Relaxed structures: InP

The outermost plane of P on both faces of a (10-10) film of InP was replaced by N, As or Sb. The film has 12 atoms in its cell. They relaxed, at the in-plane lattice that an earlier step gave it.

A (10-10) film of InP, about 10 Å thick, relaxed in PBE (VASP):
12
Lattice="3.884 0 0 0 6.6163 0 0 0 21.9631" pbc="T T F"
P 0 1.654 6.451
In 1.942 0.119 7.666
In 1.942 3.189 7.666
P 0 4.962 8.566
P 1.942 1.654 9.998
In 0 0 10.982
In 0 3.308 10.982
P 1.942 4.962 11.965
P 0 1.654 13.397
In 1.942 3.428 14.297
In 1.942 6.497 14.297
P 0 4.962 15.512

A (10-10) film of InP, about 10 Å thick, with N for the outermost P, relaxed in PBE (VASP):
12
Lattice="3.884 0 0 0 6.6163 0 0 0 22.0634" pbc="T T F"
N 0 1.654 7.431
In 1.942 0.196 7.762
In 1.942 3.112 7.762
P 0 4.962 8.488
P 1.942 1.654 10.107
In 0 0 11.032
In 0 3.308 11.032
P 1.942 4.962 11.956
P 0 1.654 13.576
In 1.942 3.504 14.301
In 1.942 6.42 14.301
N 0 4.962 14.632

A (10-10) film of InP, about 10 Å thick, with As for the outermost P, relaxed in PBE (VASP):
12
Lattice="3.884 0 0 0 6.6163 0 0 0 22.0634" pbc="T T F"
As 0 1.654 6.309
In 1.942 0.099 7.725
In 1.942 3.21 7.725
P 0 4.962 8.635
P 1.942 1.654 10.027
In 0 0 11.032
In 0 3.308 11.032
P 1.942 4.962 12.037
P 0 1.654 13.429
In 1.942 3.407 14.338
In 1.942 6.518 14.338
As 0 4.962 15.754

A (10-10) film of InP, about 10 Å thick, with Sb for the outermost P, relaxed in PBE (VASP):
12
Lattice="3.884 0 0 0 6.6163 0 0 0 22.0634" pbc="T T F"
Sb 0 1.654 5.981
In 1.942 0.06 7.74
In 1.942 3.249 7.74
P 0 4.962 8.665
P 1.942 1.654 9.978
In 0 0 11.032
In 0 3.308 11.032
P 1.942 4.962 12.085
P 0 1.654 13.398
In 1.942 3.368 14.323
In 1.942 6.557 14.323
Sb 0 4.962 16.083
